Relaxed structures: Bi4S5Se

Films of Bi4S5Se with (010) faces were cut to different thicknesses. Each has the bulk's composition, and bare surfaces. Indices refer to the conventional cell of the ordered crystal (C2/m). The in-plane lattice was held at the bulk's, and all atoms relaxed.

Bi4S5Se (C2/m), relaxed in PBEsol (GPAW):
{"group": "C2/m", "cell": {"a": 17.48, "b": 4.036, "c": 8.238, "beta": 104.64}, "sites": [["Bi", "4i", 0.011, 0.5, 0.274], ["Bi", "4i", 0.1803, 0, 0.1109], ["S", "2c", 0, 0, 0.5], ["S", "4i", 0.1621, 0.5, 0.8652], ["S", "4i", 0.1638, 0.5, 0.3372], ["Se", "2a", 0, 0, 0]]}

The (010) surface of Bi4S5Se (C2/m), 4.0 Å film, relaxed in r2SCAN (VASP):
20
Lattice="17.8203 -0.0579 0 -1.9266 8.0487 0 0 0 15.0188" pbc="T T F"
Se 7.947 3.995 5.925
S 8.91 -0.029 6.038
Bi 4.86 2.75 6.107
Bi 11.034 5.241 6.107
S 11.45 2.729 6.462
S 4.443 5.262 6.462
S 2.381 1.969 6.591
S 13.513 6.022 6.591
Bi 16.529 1.846 7.538
Bi 9.238 2.091 7.481
Bi 6.655 5.9 7.481
Bi -0.635 6.144 7.538
S 5.566 2.026 8.428
S 10.328 5.964 8.428
S 14.317 1.209 8.557
S 1.577 6.782 8.557
Bi 3.087 1.246 8.912
Bi 12.806 6.745 8.912
S -0.963 4.024 8.981
Se 0 0 9.094

The (010) surface of Bi4S5Se (C2/m), 4.0 Å film, relaxed in PBEsol (GPAW):
20
Lattice="17.3327 0.0406 0 -1.8294 8.0309 0 0 0 15.0188" pbc="T T F"
Se 7.752 4.036 5.882
S 8.666 0.02 6.018
Bi 4.726 2.845 6.131
Bi 10.777 5.227 6.131
S 2.253 1.997 6.62
S 11.205 2.742 6.56
S 4.299 5.329 6.56
S 13.25 6.074 6.62
Bi 16.145 1.957 7.534
Bi 8.939 2.119 7.485
Bi 6.564 5.953 7.485
Bi -0.642 6.114 7.534
S 5.498 2.038 8.398
S 10.005 6.033 8.398
S 13.88 1.334 8.459
S 1.624 6.738 8.459
Bi 3.026 1.191 8.888
Bi 12.478 6.88 8.888
S -0.915 4.015 9.001
Se 0 0 9.136

The (010) surface of Bi4S5Se (C2/m), 6.1 Å film, relaxed in r2SCAN (VASP):
30
Lattice="17.8203 -0.0579 0 -1.9266 8.0487 0 0 0 17.0376" pbc="T T F"
S 15.322 3.042 5.376
S 0.571 4.949 5.376
Bi -0.024 2.688 6.292
Se 7.947 3.995 6.269
Bi 15.918 5.303 6.292
S 2.788 1.871 6.534
S 13.105 6.12 6.534
S 8.91 -0.029 6.667
Bi 5.234 3.263 6.659
Bi 10.66 4.728 6.659
Se 0 0 8.519
Bi 2.817 0.31 8.519
S 5.773 1.498 8.519
Bi 8.637 1.75 8.519
S 11.315 3.029 8.519
S -0.963 4.024 8.519
S 4.578 4.962 8.519
Bi 7.257 6.24 8.519
S 10.12 6.493 8.519
Bi 13.076 7.681 8.519
S 8.91 -0.029 10.371
Bi 5.234 3.263 10.379
Bi 10.66 4.728 10.379
S 2.788 1.871 10.503
S 13.105 6.12 10.503
Bi -0.024 2.688 10.746
Bi 15.918 5.303 10.746
Se 7.947 3.995 10.769
S 15.322 3.042 11.661
S 0.571 4.949 11.661

The (010) surface of Bi4S5Se (C2/m), 6.1 Å film, relaxed in PBEsol (GPAW):
30
Lattice="17.3327 0.0406 0 -1.8294 8.0309 0 0 0 17.0376" pbc="T T F"
S 14.847 3.206 5.394
S 0.657 4.866 5.394
Bi -0.047 2.635 6.318
Se 7.752 4.036 6.316
Bi 15.55 5.436 6.318
S 2.724 1.831 6.507
S 12.78 6.241 6.507
S 8.666 0.02 6.667
Bi 5.044 3.341 6.661
Bi 10.459 4.73 6.661
Se 0 0 8.519
Bi 2.824 0.304 8.519
S 5.602 1.577 8.519
Bi 8.441 1.811 8.519
S 11.122 3.034 8.519
S -0.915 4.015 8.519
S 4.381 5.037 8.519
Bi 7.063 6.26 8.519
S 9.901 6.495 8.519
Bi 12.679 7.768 8.519
S 8.666 0.02 10.37
Bi 5.044 3.341 10.376
Bi 10.459 4.73 10.376
S 2.724 1.831 10.53
S 12.78 6.241 10.53
Bi -0.047 2.635 10.719
Se 7.752 4.036 10.722
Bi 15.55 5.436 10.719
S 14.847 3.206 11.643
S 0.657 4.866 11.643

The (010) surface of Bi4S5Se (C2/m), 8.1 Å film, relaxed in r2SCAN (VASP):
40
Lattice="17.8203 -0.0579 0 -1.9266 8.0487 0 0 0 19.0565" pbc="T T F"
S 8.91 -0.029 6.208
Se 7.947 3.995 6.158
Bi 4.758 3.349 6.489
Bi 11.136 4.641 6.489
S 14.694 1.297 6.609
S 1.2 6.693 6.609
Bi 17.044 2.057 6.853
S 2.338 2.537 6.925
S 13.556 5.454 6.925
Bi -1.15 5.934 6.853
Bi 8.655 1.896 7.89
Bi 7.239 6.095 7.89
S 11.185 2.65 8.069
S 4.709 5.341 8.069
S 5.583 1.619 8.208
S 10.31 6.372 8.208
Bi 3.102 0.571 8.436
Bi 12.792 7.42 8.436
Se 0 0 8.548
S -0.963 4.024 8.67
S 8.91 -0.029 10.386
Se 7.947 3.995 10.508
Bi 4.845 3.424 10.621
Bi 11.049 4.566 10.621
S 2.363 2.376 10.848
S 13.53 5.615 10.848
S 14.583 1.288 10.988
S 1.311 6.703 10.988
Bi 17.112 2.042 11.166
Bi -1.218 5.949 11.166
S 5.609 1.459 12.131
S 10.285 6.532 12.131
Bi 8.723 1.881 12.203
Bi 7.171 6.11 12.203
S 11.073 2.64 12.447
S 4.821 5.351 12.447
Bi 3.189 0.646 12.567
Bi 12.705 7.345 12.567
S -0.963 4.024 12.849
Se 0 0 12.898

The (010) surface of Bi4S5Se (C2/m), 8.1 Å film, relaxed in PBEsol (GPAW):
40
Lattice="17.3327 0.0406 0 -1.8294 8.0309 0 0 0 19.0565" pbc="T T F"
Se 7.752 4.036 6.141
S 8.666 0.02 6.196
Bi 4.673 3.391 6.575
Bi 10.831 4.681 6.575
S 14.294 1.446 6.663
S 1.21 6.626 6.663
S 2.261 2.431 6.824
S 13.242 5.641 6.824
Bi 16.643 2.21 7.005
Bi -1.139 5.861 7.005
Bi 8.412 1.925 7.898
Bi 7.091 6.147 7.898
S 10.963 2.732 8.194
S 4.541 5.34 8.194
S 5.501 1.687 8.321
S 10.002 6.385 8.321
Bi 3.014 0.53 8.453
Bi 12.489 7.542 8.453
Se 0 0 8.688
S -0.915 4.015 8.895
S 8.666 0.02 10.161
Se 7.752 4.036 10.369
Bi 4.737 3.506 10.603
Bi 10.766 4.566 10.603
S 2.251 2.349 10.736
S 13.252 5.723 10.736
S 14.122 1.345 10.863
S 1.382 6.727 10.863
Bi 16.672 2.152 11.159
Bi -1.169 5.92 11.159
Bi 8.442 1.866 12.051
Bi 7.061 6.205 12.051
S 5.491 1.605 12.232
S 10.013 6.467 12.232
S 10.791 2.631 12.393
S 4.713 5.441 12.393
Bi 3.079 0.645 12.482
Bi 12.424 7.427 12.482
Se 0 0 12.915
S -0.915 4.015 12.86
